Relaxed structures: LiBiO2

In LiBiO2, every Bi atom was replaced by As, Y or Sb. Each began in the structure of LiBiO2, and the atoms and the lattice relaxed within its symmetry.

LiBiO2 (P4/nmm), unstable to distortion according to a learned potential, relaxed in HSE06+D3 (VASP):
{"group": "P4/nmm", "origin": 2, "cell": {"a": 3.417, "c": 9.481}, "sites": [["Bi", "2c", 0.25, 0.25, 0.6929], ["Li", "2a", 0.25, 0.75, 0], ["O", "2c", 0.25, 0.25, 0.309], ["O", "2c", 0.25, 0.25, 0.9052]]}

LiBiO2 (P4/nmm), unstable to distortion according to a learned potential, relaxed in rev-vdW-DF2 (VASP):
{"group": "P4/nmm", "origin": 2, "cell": {"a": 3.468, "c": 9.293}, "sites": [["Bi", "2c", 0.25, 0.25, 0.6821], ["Li", "2a", 0.25, 0.75, 0], ["O", "2c", 0.25, 0.25, 0.3302], ["O", "2c", 0.25, 0.25, 0.9036]]}

LiBiO2 (P4/nmm), unstable to distortion according to a learned potential, relaxed in r2SCAN+D3(BJ) (VASP):
{"group": "P4/nmm", "origin": 2, "cell": {"a": 3.431, "c": 9.287}, "sites": [["Bi", "2c", 0.25, 0.25, 0.6866], ["Li", "2a", 0.25, 0.75, 0], ["O", "2c", 0.25, 0.25, 0.3161], ["O", "2c", 0.25, 0.25, 0.9049]]}

LiBiO2 (P4/nmm), unstable to distortion according to a learned potential, relaxed in LDA (GPAW):
{"group": "P4/nmm", "origin": 2, "cell": {"a": 3.406, "c": 9.201}, "sites": [["Bi", "2c", 0.25, 0.25, 0.6836], ["Li", "2a", 0.25, 0.75, 0], ["O", "2c", 0.25, 0.25, 0.3226], ["O", "2c", 0.25, 0.25, 0.9023]]}

LiAsO2 (P4/nmm), unstable to distortion according to a learned potential, relaxed in rev-vdW-DF2 (VASP):
{"group": "P4/nmm", "origin": 2, "cell": {"a": 3.202, "c": 8.697}, "sites": [["As", "2c", 0.25, 0.25, 0.685], ["Li", "2a", 0.25, 0.75, 0], ["O", "2c", 0.25, 0.25, 0.3182], ["O", "2c", 0.25, 0.25, 0.8882]]}

LiAsO2 (P4/nmm), unstable to distortion according to a learned potential, relaxed in r2SCAN+D3(BJ) (VASP):
{"group": "P4/nmm", "origin": 2, "cell": {"a": 3.164, "c": 8.699}, "sites": [["As", "2c", 0.25, 0.25, 0.6891], ["Li", "2a", 0.25, 0.75, 0], ["O", "2c", 0.25, 0.25, 0.308], ["O", "2c", 0.25, 0.25, 0.8885]]}

LiAsO2 (P4/nmm), unstable to distortion according to a learned potential, relaxed in LDA (GPAW):
{"group": "P4/nmm", "origin": 2, "cell": {"a": 3.144, "c": 8.645}, "sites": [["As", "2c", 0.25, 0.25, 0.6837], ["Li", "2a", 0.25, 0.75, 0], ["O", "2c", 0.25, 0.25, 0.319], ["O", "2c", 0.25, 0.25, 0.8861]]}

LiYO2 (P4/nmm), relaxed in rev-vdW-DF2 (VASP):
{"group": "P4/nmm", "origin": 2, "cell": {"a": 3.331, "c": 8.931}, "sites": [["Li", "2a", 0.25, 0.75, 0], ["O", "2c", 0.25, 0.25, 0.3823], ["O", "2c", 0.25, 0.25, 0.8896], ["Y", "2c", 0.25, 0.25, 0.6632]]}

LiYO2 (P4/nmm), relaxed in r2SCAN+D3(BJ) (VASP):
{"group": "P4/nmm", "origin": 2, "cell": {"a": 3.315, "c": 8.878}, "sites": [["Li", "2a", 0.25, 0.75, 0], ["O", "2c", 0.25, 0.25, 0.3822], ["O", "2c", 0.25, 0.25, 0.8908], ["Y", "2c", 0.25, 0.25, 0.664]]}

LiYO2 (P4/nmm), relaxed in LDA (GPAW):
{"group": "P4/nmm", "origin": 2, "cell": {"a": 3.276, "c": 8.815}, "sites": [["Li", "2a", 0.25, 0.75, 0], ["O", "2c", 0.25, 0.25, 0.3824], ["O", "2c", 0.25, 0.25, 0.8881], ["Y", "2c", 0.25, 0.25, 0.6625]]}

LiSbO2 (P4/nmm), unstable to distortion according to a learned potential, relaxed in rev-vdW-DF2 (VASP):
{"group": "P4/nmm", "origin": 2, "cell": {"a": 3.358, "c": 9.319}, "sites": [["Li", "2a", 0.25, 0.75, 0], ["O", "2c", 0.25, 0.25, 0.3012], ["O", "2c", 0.25, 0.25, 0.9002], ["Sb", "2c", 0.25, 0.25, 0.6918]]}

LiSbO2 (P4/nmm), unstable to distortion according to a learned potential, relaxed in r2SCAN+D3(BJ) (VASP):
{"group": "P4/nmm", "origin": 2, "cell": {"a": 3.308, "c": 9.321}, "sites": [["Li", "2a", 0.25, 0.75, 0], ["O", "2c", 0.25, 0.25, 0.2907], ["O", "2c", 0.25, 0.25, 0.9003], ["Sb", "2c", 0.25, 0.25, 0.695]]}

LiSbO2 (P4/nmm), unstable to distortion according to a learned potential, relaxed in LDA (GPAW):
{"group": "P4/nmm", "origin": 2, "cell": {"a": 3.298, "c": 9.228}, "sites": [["Li", "2a", 0.25, 0.75, 0], ["O", "2c", 0.25, 0.25, 0.2969], ["O", "2c", 0.25, 0.25, 0.8984], ["Sb", "2c", 0.25, 0.25, 0.6929]]}

LiYO2 (P4/nmm), held on the lattice of LiBiO2, relaxed in HSE06+D3 (VASP):
{"group": "P4/nmm", "origin": 2, "cell": {"a": 3.417, "c": 9.489}, "sites": [["Li", "2a", 0.25, 0.75, 0], ["O", "2c", 0.25, 0.25, 0.3765], ["O", "2c", 0.25, 0.25, 0.8848], ["Y", "2c", 0.25, 0.25, 0.6694]]}

LiYO2 (P4/nmm), held on the lattice of LiBiO2, relaxed in rev-vdW-DF2 (VASP):
{"group": "P4/nmm", "origin": 2, "cell": {"a": 3.468, "c": 9.292}, "sites": [["Li", "2a", 0.25, 0.75, 0], ["O", "2c", 0.25, 0.25, 0.3827], ["O", "2c", 0.25, 0.25, 0.8847], ["Y", "2c", 0.25, 0.25, 0.6631]]}

LiYO2 (P4/nmm), held on the lattice of LiBiO2, relaxed in r2SCAN+D3(BJ) (VASP):
{"group": "P4/nmm", "origin": 2, "cell": {"a": 3.431, "c": 9.287}, "sites": [["Li", "2a", 0.25, 0.75, 0], ["O", "2c", 0.25, 0.25, 0.382], ["O", "2c", 0.25, 0.25, 0.8856], ["Y", "2c", 0.25, 0.25, 0.6647]]}

LiYO2 (P4/nmm), held on the lattice of LiBiO2, relaxed in LDA (GPAW):
{"group": "P4/nmm", "origin": 2, "cell": {"a": 3.407, "c": 9.2}, "sites": [["Li", "2a", 0.25, 0.75, 0], ["O", "2c", 0.25, 0.25, 0.3825], ["O", "2c", 0.25, 0.25, 0.8832], ["Y", "2c", 0.25, 0.25, 0.6628]]}
